Relaxed structures: TiTa2NbC4

In TiTa2NbC4, every Ti atom was replaced by V, Mo or Hf. Each began in the structure of TiTa2NbC4, and the atoms and the lattice relaxed within its symmetry.

TiTa2NbC4 (P4/mmm), relaxed in mBEEF (VASP):
{"group": "P4/mmm", "cell": {"a": 3.124, "c": 8.803}, "sites": [["C", "1c", 0.5, 0.5, 0], ["C", "1d", 0.5, 0.5, 0.5], ["C", "2g", 0, 0, 0.2544], ["Nb", "1a", 0, 0, 0], ["Ta", "2h", 0.5, 0.5, 0.2545], ["Ti", "1b", 0, 0, 0.5]]}

VTa2NbC4 (P4/mmm), relaxed in r2SCAN (our DFT code):
{"group": "P4/mmm", "cell": {"a": 3.119, "c": 8.804}, "sites": [["C", "1c", 0.5, 0.5, 0], ["C", "1d", 0.5, 0.5, 0.5], ["C", "2g", 0, 0, 0.2575], ["Nb", "1a", 0, 0, 0], ["Ta", "2h", 0.5, 0.5, 0.2582], ["V", "1b", 0, 0, 0.5]]}

VTa2NbC4 (P4/mmm), relaxed in PBEsol (our DFT code):
{"group": "P4/mmm", "cell": {"a": 3.1, "c": 8.748}, "sites": [["C", "1c", 0.5, 0.5, 0], ["C", "1d", 0.5, 0.5, 0.5], ["C", "2g", 0, 0, 0.2576], ["Nb", "1a", 0, 0, 0], ["Ta", "2h", 0.5, 0.5, 0.2569], ["V", "1b", 0, 0, 0.5]]}

VTa2NbC4 (P4/mmm), relaxed in mBEEF (VASP):
{"group": "P4/mmm", "cell": {"a": 3.102, "c": 8.754}, "sites": [["C", "1c", 0.5, 0.5, 0], ["C", "1d", 0.5, 0.5, 0.5], ["C", "2g", 0, 0, 0.2569], ["Nb", "1a", 0, 0, 0], ["Ta", "2h", 0.5, 0.5, 0.2578], ["V", "1b", 0, 0, 0.5]]}

MoTa2NbC4 (P4/mmm), unstable to distortion according to a learned potential, relaxed in PBEsol (our DFT code):
{"group": "P4/mmm", "cell": {"a": 3.124, "c": 8.824}, "sites": [["C", "1c", 0.5, 0.5, 0], ["C", "1d", 0.5, 0.5, 0.5], ["C", "2g", 0, 0, 0.2514], ["Mo", "1b", 0, 0, 0.5], ["Nb", "1a", 0, 0, 0], ["Ta", "2h", 0.5, 0.5, 0.2526]]}

MoTa2NbC4 (P4/mmm), unstable to distortion according to a learned potential, relaxed in mBEEF (VASP):
{"group": "P4/mmm", "cell": {"a": 3.123, "c": 8.826}, "sites": [["C", "1c", 0.5, 0.5, 0], ["C", "1d", 0.5, 0.5, 0.5], ["C", "2g", 0, 0, 0.2509], ["Mo", "1b", 0, 0, 0.5], ["Nb", "1a", 0, 0, 0], ["Ta", "2h", 0.5, 0.5, 0.2538]]}

HfTa2NbC4 (P4/mmm), relaxed in PBEsol (our DFT code):
{"group": "P4/mmm", "cell": {"a": 3.17, "c": 8.946}, "sites": [["C", "1c", 0.5, 0.5, 0], ["C", "1d", 0.5, 0.5, 0.5], ["C", "2g", 0, 0, 0.2479], ["Hf", "1b", 0, 0, 0.5], ["Nb", "1a", 0, 0, 0], ["Ta", "2h", 0.5, 0.5, 0.2467]]}

HfTa2NbC4 (P4/mmm), relaxed in mBEEF (VASP):
{"group": "P4/mmm", "cell": {"a": 3.168, "c": 8.939}, "sites": [["C", "1c", 0.5, 0.5, 0], ["C", "1d", 0.5, 0.5, 0.5], ["C", "2g", 0, 0, 0.2485], ["Hf", "1b", 0, 0, 0.5], ["Nb", "1a", 0, 0, 0], ["Ta", "2h", 0.5, 0.5, 0.2453]]}

VTa2NbC4 (P4/mmm), held on the lattice of TiTa2NbC4, relaxed in r2SCAN (our DFT code):
{"group": "P4/mmm", "cell": {"a": 3.142, "c": 8.855}, "sites": [["C", "1c", 0.5, 0.5, 0], ["C", "1d", 0.5, 0.5, 0.5], ["C", "2g", 0, 0, 0.2574], ["Nb", "1a", 0, 0, 0], ["Ta", "2h", 0.5, 0.5, 0.2587], ["V", "1b", 0, 0, 0.5]]}

VTa2NbC4 (P4/mmm), held on the lattice of TiTa2NbC4, relaxed in PBEsol (our DFT code):
{"group": "P4/mmm", "cell": {"a": 3.123, "c": 8.799}, "sites": [["C", "1c", 0.5, 0.5, 0], ["C", "1d", 0.5, 0.5, 0.5], ["C", "2g", 0, 0, 0.2576], ["Nb", "1a", 0, 0, 0], ["Ta", "2h", 0.5, 0.5, 0.2572], ["V", "1b", 0, 0, 0.5]]}

VTa2NbC4 (P4/mmm), held on the lattice of TiTa2NbC4, relaxed in mBEEF (VASP):
{"group": "P4/mmm", "cell": {"a": 3.124, "c": 8.803}, "sites": [["C", "1c", 0.5, 0.5, 0], ["C", "1d", 0.5, 0.5, 0.5], ["C", "2g", 0, 0, 0.2569], ["Nb", "1a", 0, 0, 0], ["Ta", "2h", 0.5, 0.5, 0.2583], ["V", "1b", 0, 0, 0.5]]}
